Relaxed structures: SrBi2O4

In SrBi2O4, one Bi atom in 8 (site 2 of 2) was replaced by Ca, Y or Rh. All runs used one cell of 28 atoms, in which the atoms and the lattice relaxed.

Ca substituting for Bi (site 2 of 2) in SrBi2O4 (C2/m), 1 in 8, spin-polarized, relaxed in r2SCAN+D3(BJ):
28
Lattice="-0.4398 -4.24 5.9023 0.4663 -4.3541 -5.9833 9.4036 2.1211 0.2254" pbc="T T T"
O 1.994 -4.375 -4.969
Bi 7.696 -2.372 -4.533
Sr 4.699 -4.323 -4.3
O 3.437 -2.249 -3.366
O 6.833 -3.689 -2.895
Sr 5.168 -2.134 -1.426
Bi 8.164 0.015 -1.428
Bi 2.028 -4.29 -1.228
Ca 8.292 -4.324 -1.217
O 4.05 -4.383 -0.996
O 3.871 0.023 -0.769
O 1.319 -6.464 -0.66
O 7.979 -2.165 -0.656
O 1.854 -2.185 -0.44
O 7.786 0.014 0.685
O 5.342 -6.465 0.797
O 1.754 -4.362 0.926
O 7.635 -4.403 0.978
O 5.506 -2.113 1.074
Bi 7.504 -2.168 1.396
Sr 4.348 -4.336 1.537
Bi 1.174 -6.45 1.555
Bi 1.252 -2.218 1.604
O 3.035 -2.171 2.57
O 5.875 -4.372 3.587
Sr 4.713 -2.25 4.399
Bi 1.457 -4.283 4.775
O 7.257 -2.133 5.022

Ca substituting for Bi (site 2 of 2) in SrBi2O4 (C2/m), 1 in 8, spin-polarized, relaxed in rVV10:
28
Lattice="-0.4684 -4.2991 5.9937 0.494 -4.3897 -6.0582 9.5528 2.1458 0.1909" pbc="T T T"
O 2.054 -4.405 -5.052
Bi 7.831 -2.397 -4.565
Sr 4.77 -4.361 -4.366
O 3.519 -2.267 -3.39
O 6.949 -3.783 -2.939
Sr 5.263 -2.16 -1.461
Bi 8.296 0.022 -1.507
Bi 2.084 -4.345 -1.285
Ca 8.41 -4.373 -1.2
O 4.144 -4.428 -1
O 3.953 0.02 -0.783
O 1.272 -6.532 -0.725
O 8.033 -2.186 -0.7
O 1.792 -2.211 -0.506
O 8.04 0.037 0.696
O 5.421 -6.526 0.815
O 1.79 -4.412 0.923
O 7.936 -4.452 1.089
O 5.56 -2.138 1.072
Bi 7.596 -2.153 1.412
Bi 1.179 -6.523 1.575
Sr 4.374 -4.384 1.562
Bi 1.252 -2.239 1.611
O 3.08 -2.187 2.608
O 5.926 -4.437 3.597
Sr 4.769 -2.286 4.459
Bi 1.478 -4.338 4.801
O 7.328 -2.158 5.028

Y substituting for Bi (site 2 of 2) in SrBi2O4 (C2/m), 1 in 8, relaxed in r2SCAN+D3(BJ):
28
Lattice="-0.5675 -4.3203 5.9676 0.5728 -4.3206 -5.9674 9.4768 2.1544 0.0249" pbc="T T T"
O 2.181 -4.297 -5.051
Bi 8.059 -2.185 -4.688
Sr 4.951 -4.31 -4.458
O 3.609 -2.177 -3.546
O 6.565 -4.284 -2.556
Sr 5.192 -2.205 -1.582
Bi 8.227 -0.009 -1.492
Y 8.256 -4.319 -1.331
Bi 1.961 -4.299 -1.213
O 3.948 -4.412 -0.929
O 3.926 0.101 -0.943
O 8.056 -2.171 -0.832
O 1.202 -6.482 -0.693
O 1.894 -2.165 -0.494
O 7.603 -0.002 0.538
O 7.648 -4.321 0.753
O 5.525 -6.464 0.886
O 1.647 -4.355 0.924
O 5.518 -2.183 0.863
Bi 7.487 -2.143 1.274
Sr 4.355 -4.34 1.532
Bi 1.185 -6.486 1.557
Bi 1.305 -2.161 1.559
O 3.097 -2.149 2.473
O 5.842 -4.365 3.557
Sr 4.707 -2.132 4.382
Bi 1.38 -4.346 4.748
O 7.425 -2.15 5.112

Y substituting for Bi (site 2 of 2) in SrBi2O4 (C2/m), 1 in 8, relaxed in rVV10:
28
Lattice="-0.5667 -4.3865 6.0388 0.5723 -4.3866 -6.0385 9.5537 2.1871 0.0336" pbc="T T T"
O 2.17 -4.361 -5.094
Bi 8.115 -2.236 -4.716
Sr 4.955 -4.38 -4.486
O 3.631 -2.211 -3.541
O 6.64 -4.349 -2.617
Sr 5.252 -2.225 -1.597
Bi 8.317 -0.005 -1.541
Y 8.324 -4.387 -1.316
Bi 1.986 -4.369 -1.249
O 4.014 -4.462 -0.938
O 8.112 -2.206 -0.869
O 3.971 0.088 -0.928
O 1.168 -6.581 -0.753
O 1.785 -2.202 -0.53
O 7.835 0 0.582
O 7.778 -4.387 0.812
O 5.547 -6.58 0.895
O 1.667 -4.43 0.943
O 5.548 -2.198 0.871
Bi 7.55 -2.157 1.312
Bi 1.179 -6.582 1.588
Sr 4.388 -4.402 1.552
Bi 1.284 -2.202 1.6
O 3.132 -2.187 2.514
O 5.869 -4.426 3.599
Sr 4.746 -2.178 4.442
Bi 1.392 -4.41 4.792
O 7.478 -2.18 5.149

Rh substituting for Bi (site 2 of 2) in SrBi2O4 (C2/m), 1 in 8, spin-polarized, relaxed in r2SCAN+D3(BJ):
28
Lattice="-0.4088 -4.2758 5.9575 0.3879 -4.2686 -5.9538 9.4769 2.1588 0.2964" pbc="T T T"
O 1.966 -4.259 -4.841
Bi 7.904 -2.189 -4.599
Sr 4.665 -4.261 -4.236
O 3.478 -2.133 -3.25
O 6.753 -4.258 -2.675
Bi 8.173 0.019 -1.505
Sr 5.152 -2.07 -1.393
Bi 2.004 -4.279 -1.072
Rh 7.679 -4.267 -1.091
O 4.023 -4.226 -0.85
O 7.768 -2.23 -0.842
O 3.936 -0.04 -0.722
O 1.675 -2.123 -0.379
O 2.024 -6.388 -0.283
O 7.63 0.007 0.524
O 8.044 -4.269 0.81
O 5.5 -6.38 1.086
O 1.687 -4.239 1.089
O 5.515 -2.147 1.093
Bi 7.51 -2.064 1.355
Bi 1.273 -6.37 1.719
Sr 4.291 -4.261 1.663
Bi 1.206 -2.137 1.723
O 3.021 -2.108 2.675
O 5.94 -4.253 3.569
Sr 4.685 -2.199 4.591
Bi 1.53 -4.24 4.928
O 7.352 -2.036 5.113

Rh substituting for Bi (site 2 of 2) in SrBi2O4 (C2/m), 1 in 8, spin-polarized, relaxed in rVV10:
28
Lattice="-0.4182 -4.3478 6.026 0.4003 -4.3388 -6.0208 9.4993 2.1912 0.2835" pbc="T T T"
O 1.915 -4.335 -4.899
Bi 7.938 -2.225 -4.634
Sr 4.675 -4.337 -4.27
O 3.489 -2.178 -3.268
O 6.829 -4.321 -2.741
Bi 8.235 0.021 -1.536
Sr 5.173 -2.096 -1.411
Bi 2.008 -4.356 -1.124
Rh 7.754 -4.336 -1.122
O 4.069 -4.292 -0.874
O 7.826 -2.267 -0.868
O 3.949 -0.061 -0.71
O 1.56 -2.165 -0.437
O 2.033 -6.497 -0.311
O 7.726 0.01 0.55
O 8.132 -4.337 0.809
O 5.488 -6.496 1.096
O 1.677 -4.308 1.094
O 5.505 -2.176 1.099
Bi 7.534 -2.094 1.387
Bi 1.246 -6.473 1.726
Sr 4.298 -4.332 1.669
Bi 1.159 -2.183 1.741
O 3.019 -2.139 2.715
O 5.942 -4.322 3.595
Sr 4.673 -2.258 4.655
Bi 1.5 -4.316 4.958
O 7.387 -2.063 5.154
